Relaxed structures: LiZnN

In LiZnN, one Li atom in 16 was replaced by Mg, Cd or Hg. All runs used one cell of 48 atoms, in which the atoms and the lattice relaxed.

Mg substituting for Li in LiZnN (F-43m), 1 in 16, relaxed in PBEsol (Quantum ESPRESSO):
{"group": "I-43m", "cell": {"a": 9.785}, "sites": [["Li", "6b", 0, 0, 0.5], ["Li", "24g", 0.0012, 0.2503, 0.2503], ["Mg", "2a", 0, 0, 0], ["N", "8c", 0.124, 0.124, 0.876], ["N", "24g", 0.124, 0.3743, 0.6257], ["Zn", "8c", 0.2497, 0.2497, 0.7503], ["Zn", "12d", 0, 0.25, 0.5], ["Zn", "12e", 0, 0, 0.2612]]}

Cd substituting for Li in LiZnN (F-43m), 1 in 16, relaxed in PBEsol (Quantum ESPRESSO):
{"group": "I-43m", "cell": {"a": 9.837}, "sites": [["Cd", "2a", 0, 0, 0], ["Li", "6b", 0, 0, 0.5], ["Li", "24g", 0.0055, 0.2509, 0.7491], ["N", "8c", 0.1341, 0.1341, 0.8659], ["N", "24g", 0.124, 0.3757, 0.6243], ["Zn", "8c", 0.2436, 0.2436, 0.2436], ["Zn", "12d", 0, 0.25, 0.5], ["Zn", "12e", 0, 0, 0.2632]]}

Hg substituting for Li in LiZnN (F-43m), 1 in 16, relaxed in PBEsol (Quantum ESPRESSO):
{"group": "I-43m", "cell": {"a": 9.852}, "sites": [["Hg", "2a", 0, 0, 0], ["Li", "6b", 0, 0, 0.5], ["Li", "24g", 0.0085, 0.2514, 0.7486], ["N", "8c", 0.139, 0.139, 0.861], ["N", "24g", 0.1234, 0.1234, 0.3758], ["Zn", "8c", 0.2405, 0.2405, 0.2405], ["Zn", "12d", 0, 0.25, 0.5], ["Zn", "12e", 0, 0, 0.2622]]}
